Relaxed structures: Si2CGe

Films of Si2CGe with (11-20) faces were cut to different thicknesses. Each has the bulk's composition, and bare surfaces. Indices refer to the conventional cell of the ordered crystal (P3m1). The in-plane lattice was held at the bulk's, and all atoms relaxed.

The (11-20) surface of Si2CGe (P3m1), 3.4 Å film, relaxed in PBEsol (GPAW):
8
Lattice="5.9562 0 0 0 5.9256 0 0 0 14.7105" pbc="T T F"
Ge 5.088 5.179 5.913
Si 3.007 5.185 7.101
Si 0.259 0.743 7.346
C 2.069 0.744 7.337
Si 0.259 3.706 7.365
C 2.069 3.707 7.373
Si 3.007 2.222 7.61
Ge 5.088 2.216 8.797

The (11-20) surface of Si2CGe (P3m1), 5.1 Å film, relaxed in PBEsol (GPAW):
12
Lattice="5.9562 0 0 0 5.9256 0 0 0 16.421" pbc="T T F"
Ge 5.134 4.609 5.91
Si 0.324 0.698 6.675
C 2.107 0.912 6.751
Si 3.023 5.256 6.989
Si 2.607 2.046 8.21
Ge 5.06 2.198 8.21
C 2.141 3.962 8.21
Si 0.286 4.4 8.21
Si 3.023 5.256 9.432
Si 0.324 0.698 9.746
C 2.107 0.912 9.67
Ge 5.134 4.609 10.511

The (11-20) surface of Si2CGe (P3m1), 6.8 Å film, relaxed in PBEsol (GPAW):
16
Lattice="5.9562 0 0 0 5.9256 0 0 0 18.1315" pbc="T T F"
Ge 5.163 4.731 5.672
Si 0.278 0.638 6.763
C 2.089 0.792 7.004
Si 3.093 5.194 7.027
Si 0.265 4.23 7.911
C 2.168 3.96 8.162
Si 2.663 2.035 8.281
Ge 5.128 2.121 8.251
Si 2.663 4.998 9.85
Ge 5.128 5.084 9.88
C 2.168 0.998 9.969
Si 0.265 1.267 10.221
Si 3.093 2.231 11.105
C 2.089 3.755 11.128
Si 0.278 3.601 11.368
Ge 5.163 1.768 12.46

The (11-20) surface of Si2CGe (P3m1), 8.6 Å film, relaxed in PBEsol (GPAW):
20
Lattice="5.9562 0 0 0 5.9256 0 0 0 19.842" pbc="T T F"
Ge 5.147 4.596 5.754
Si 0.317 0.579 6.66
C 2.103 0.779 6.982
Si 3.12 5.195 7.121
Ge 5.105 2.113 8.003
Si 0.295 4.212 7.995
Si 2.684 2.012 8.281
C 2.188 3.948 8.295
C 2.167 1.09 9.921
Si 0.233 1.229 9.921
Si 2.672 5.013 9.921
Ge 5.128 5.056 9.921
C 2.188 3.948 11.547
Si 2.684 2.012 11.561
Ge 5.105 2.113 11.839
Si 0.295 4.212 11.847
Si 3.12 5.195 12.721
C 2.103 0.779 12.86
Si 0.317 0.579 13.182
Ge 5.147 4.596 14.088
